SbTaBi2Br2 (P-6m2)

SbTaBi2Br2 was modelled from SbTaAs2Cl2 (P-6m2; itself made from NbSe2 by substitution) by replacing As by Bi, then replacing Cl by Br.

We optimised the atoms and lattice with plane-wave PBE+D3(BJ) in VASP, keeping the symmetry.

Computing times, on virtual CPUs of a shared server
Method | k-points | One run
PBE+D3(BJ) (VASP) | 13×13×3 | 2.7 min on 1 CPU
One run is the wall time to compute the 6-atom cell from scratch, at fixed geometry with those k-points, plus any analysis of its bands, orbitals and charges, which differs between methods.

A machine-learned potential finds that this structure, once disturbed, distorts and gains at least 61 meV per atom. The density of states is a broadened average over interpolated bands, and can be 20% or more from the value at the Fermi level itself. The formation energy's elemental references include the Br2 molecule.

The crystal is hexagonal (P-6m2). Its primitive cell in POSCAR format:
SbTaBi2Br2
1.0
3.4102 0 0
-1.7051 2.9533 0
0 0 15.2772
Br Bi Sb Ta
2 2 1 1
Direct
0.3333 0.6667 0.8517
0.3333 0.6667 0.1483
0.6667 0.3333 0.349
0.6667 0.3333 0.651
0 0 0
0 0 0.5

Property | PBE+D3(BJ)
Formation energy (eV/atom) | −0.060
Volume per atom (Å³) | 25.64
Density of states at E_F (states/eV per atom) | 0.47

It has no band gap in PBE+D3(BJ), and the states at the Fermi level are mainly Ta d and Bi p.